Relaxed structures: MgCd5Se6

In MgCd5Se6, every Se atom was replaced by S or Te. Each began in the structure of MgCd5Se6, and the atoms and the lattice relaxed within its symmetry.

MgCd5Se6 (P3m1), relaxed in revPBE (SIESTA):
{"group": "P3m1", "cell": {"a": 4.437, "c": 21.645}, "sites": [["Cd", "1b", "1/3", "2/3", 0.335], ["Cd", "1b", "1/3", "2/3", 0.9982], ["Cd", "1c", "2/3", "1/3", 0.1665], ["Cd", "1c", "2/3", "1/3", 0.5032], ["Cd", "1c", "2/3", "1/3", 0.8296], ["Mg", "1b", "1/3", "2/3", 0.6683], ["Se", "1b", "1/3", "2/3", 0.2088], ["Se", "1b", "1/3", "2/3", 0.5459], ["Se", "1b", "1/3", "2/3", 0.872], ["Se", "1c", "2/3", "1/3", 0.0404], ["Se", "1c", "2/3", "1/3", 0.3771], ["Se", "1c", "2/3", "1/3", 0.7035]]}

MgCd5S6 (P3m1), relaxed in revPBE (SIESTA):
{"group": "P3m1", "cell": {"a": 4.234, "c": 20.577}, "sites": [["Cd", "1b", "1/3", "2/3", 0.3355], ["Cd", "1b", "1/3", "2/3", 0.998], ["Cd", "1c", "2/3", "1/3", 0.1667], ["Cd", "1c", "2/3", "1/3", 0.5041], ["Cd", "1c", "2/3", "1/3", 0.829], ["Mg", "1b", "1/3", "2/3", 0.6683], ["S", "1b", "1/3", "2/3", 0.2088], ["S", "1b", "1/3", "2/3", 0.5464], ["S", "1b", "1/3", "2/3", 0.8713], ["S", "1c", "2/3", "1/3", 0.04], ["S", "1c", "2/3", "1/3", 0.3775], ["S", "1c", "2/3", "1/3", 0.7026]]}

MgCd5Te6 (P3m1), relaxed in revPBE (SIESTA):
{"group": "P3m1", "cell": {"a": 4.742, "c": 23.231}, "sites": [["Cd", "1b", "1/3", "2/3", 0.3342], ["Cd", "1b", "1/3", "2/3", 0.9989], ["Cd", "1c", "2/3", "1/3", 0.1666], ["Cd", "1c", "2/3", "1/3", 0.5015], ["Cd", "1c", "2/3", "1/3", 0.831], ["Mg", "1b", "1/3", "2/3", 0.6676], ["Te", "1b", "1/3", "2/3", 0.2086], ["Te", "1b", "1/3", "2/3", 0.544], ["Te", "1b", "1/3", "2/3", 0.8733], ["Te", "1c", "2/3", "1/3", 0.041], ["Te", "1c", "2/3", "1/3", 0.3761], ["Te", "1c", "2/3", "1/3", 0.7055]]}

MgCd5S6 (P3m1), held on the lattice of MgCd5Se6, relaxed in r2SCAN (our DFT code):
{"group": "P3m1", "cell": {"a": 4.321, "c": 21.108}, "sites": [["Cd", "1b", "1/3", "2/3", 0.3351], ["Cd", "1b", "1/3", "2/3", 0.9985], ["Cd", "1c", "2/3", "1/3", 0.1668], ["Cd", "1c", "2/3", "1/3", 0.5033], ["Cd", "1c", "2/3", "1/3", 0.83], ["Mg", "1b", "1/3", "2/3", 0.6672], ["S", "1b", "1/3", "2/3", 0.2087], ["S", "1b", "1/3", "2/3", 0.5455], ["S", "1b", "1/3", "2/3", 0.8721], ["S", "1c", "2/3", "1/3", 0.0404], ["S", "1c", "2/3", "1/3", 0.377], ["S", "1c", "2/3", "1/3", 0.7037]]}

MgCd5S6 (P3m1), held on the lattice of MgCd5Se6, relaxed in revPBE (SIESTA):
{"group": "P3m1", "cell": {"a": 4.437, "c": 21.645}, "sites": [["Cd", "1b", "1/3", "2/3", 0.3353], ["Cd", "1b", "1/3", "2/3", 0.9984], ["Cd", "1c", "2/3", "1/3", 0.1669], ["Cd", "1c", "2/3", "1/3", 0.5035], ["Cd", "1c", "2/3", "1/3", 0.8298], ["Mg", "1b", "1/3", "2/3", 0.6673], ["S", "1b", "1/3", "2/3", 0.2087], ["S", "1b", "1/3", "2/3", 0.5457], ["S", "1b", "1/3", "2/3", 0.8718], ["S", "1c", "2/3", "1/3", 0.0403], ["S", "1c", "2/3", "1/3", 0.3771], ["S", "1c", "2/3", "1/3", 0.7036]]}
